Tl2CoSnTe4 (I-42m)

This crystal was modelled from Tl2MnSnTe4 (I-42m) by replacing Mn by Co.

Method
The geometry is from r2SCAN (VASP, 500 eV cutoff) under symmetry constraints. Single-point runs followed with the hybrid HSE06 (VASP). Values from PBEsol (VASP) and the machine-learned potential MACE-MPA-0 follow a separate relaxation.

Computing times, on virtual CPUs of a shared Intel Xeon server
Method | k-points | One run
r2SCAN (VASP) | 5×4×4 | not given
PBEsol (VASP) | 5×4×4 | not given
HSE06 (VASP) | 3×2×2 | not given
MACE-MPA-0 | n/a | under 1 s on 1 CPU
PBEsol+DMFT (w2dynamics) | 6×6×6 | 18 min on 8 CPUs
One run is the wall time to compute the 16-atom cell from scratch, at fixed geometry with those k-points, plus any analysis of its bands, orbitals and charges, which differs between methods. DMFT's k-points and times are for primitive cells, which can have fewer atoms, and one run covers its bands and all the iterations of its loop.

Spin-orbit coupling is left out of the properties listed below, though the crystal holds Te and Tl. The density of states is a broadened average over interpolated bands, and can be 20% or more from the value at the Fermi level itself. Bulk Tl2CoSnTe4 was computed with one antiparallel order, which can lower its symmetry. At its relaxed geometry under PBEsol, the parallel order ends about 25 meV per magnetic atom higher, and no other order was tried. That test may not hold for r2SCAN, which finds much larger moments.

Structure
data_Tl2CoSnTe4
_symmetry_space_group_name_H-M 'I-42m'
_symmetry_Int_Tables_number 121
_cell_length_a 8.614
_cell_length_b 8.614
_cell_length_c 7.022
_cell_angle_alpha 90
_cell_angle_beta 90
_cell_angle_gamma 90
loop_
_atom_site_label
_atom_site_fract_x
_atom_site_fract_y
_atom_site_fract_z
Co1 0 0 0
Sn1 0 0 0.5
Te1 0.1696 0.1696 0.2354
Tl1 0 0.5 0

Stability
At 0 K, MACE-MPA-0 finds a vibration that is very soft or unstable.

Properties
Method | Band gap (eV) | Formation energy (eV/atom) | Volume per atom (Å³) | Density of states within 0.4 eV of E_F (states/eV per atom)
r2SCAN | 0.49 | −0.243 | 32.56 | n/a
HSE06 | 0.95 | n/a | n/a | n/a
PBEsol | 0.00 | −0.063 | 29.46 | 0.52
MACE-MPA-0 | n/a | −0.157 | 33.06 | n/a

In r2SCAN the gap is indirect; the valence edge is mainly Te p, Co d and Tl s. Dynamical mean-field theory (PBEsol+DMFT in w2dynamics; U = 7.3 eV and J = 0.88 eV on Co d; a static U of 2 eV on Te p) describes the paramagnet at 600 K. Such results depend on U and J, and a gap is typically 0.6 eV off. The paramagnet is an insulator, whose states are 54% Co d just below the gap and 1% just above. It has a gap of about 0.5 eV and unscreened d moments of up to 2.8 μB.